Crystal record: Ti2Fe3Sb2 (R3m)

The starting structure is a calculated one from the Open Quantum Materials Database.

Method
Our DFT code relaxed the cell in r2SCAN, with our DFT code's soft PAW datasets, plane waves to 500 eV, Gaussian smearing of 0.02 eV. That geometry also served for the hybrid HSE06 (our DFT code). A copy was also relaxed with PBEsol (our DFT code) and the machine-learned potential MACE-MPA-0.

Computing times, on virtual CPUs of a shared AMD EPYC server
Method | k-points | One run
r2SCAN (our DFT code) | 7×7×7 | 56 s on 1 CPU
r2SCAN (VASP) | 7×7×7 | not given
PBEsol (our DFT code) | 7×7×7 | 30 s on 1 CPU
r2SCAN+rVV10 (our DFT code) | 7×7×7 | 38 s on 1 CPU
TASK (VASP) | 7×7×7 | not given
HSE06 (our DFT code) | 4×4×4 | 82 s on 1 CPU
MACE-MPA-0 | n/a | under 1 s on 1 CPU
One run is the wall time to compute the 7-atom cell from scratch, at fixed geometry with those k-points, plus any analysis of its bands, orbitals and charges, which differs between methods. Semilocal runs correct the energies, forces and stresses of HSE06 (our DFT code) for a coarse k-mesh, and a single run's time leaves them out.

The properties listed below are for a state with no moment on Fe. Spin-orbit coupling is left out of the properties listed below, though the crystal holds Sb. The HSE06 k-mesh is coarse, which can put its gap about 0.1 eV off.

Structure
The crystal is trigonal (R3m). Its primitive cell in fractional coordinates:
a, b, c = 4.189, 4.189, 7.208 Å; α, β, γ = 106.89°, 90°, 120°
Ti 0.0002 0.0004 0.0006
Ti 0.5068 0.0136 0.5204
Fe 0.8751 0.7501 0.6252
Fe 0.3818 0.7636 0.1454
Fe 0.1275 0.2551 0.3826
Sb 0.7482 0.4965 0.2447
Sb 0.2566 0.5131 0.7697

Properties
Property | r2SCAN | HSE06 | PBEsol | MACE-MPA-0
Band gap (eV) | 0.88 | 1.72 | 0.63 | n/a
Formation energy (eV/atom) | −0.224 | n/a | −0.461 | −0.356
Volume per atom (Å³) | 14.74 | n/a | 14.52 | 14.95
Bulk modulus (GPa) | n/a | n/a | 186 | 194
Harmonic-mean hole mass (m_e) | 0.79 | n/a | 0.88 | n/a
Shear modulus (GPa) | n/a | n/a | 100 | 73
Debye temperature from elasticity (K) | n/a | n/a | 473 | 408
Highest TO phonon at Γ (cm⁻¹) | n/a | n/a | 298 | 248

In r2SCAN the gap is indirect; the valence edge is mainly Ti d and Fe d; the conduction edge is mainly Fe d.

Stability
At 0 K, PBEsol finds no imaginary vibration at the zone centre.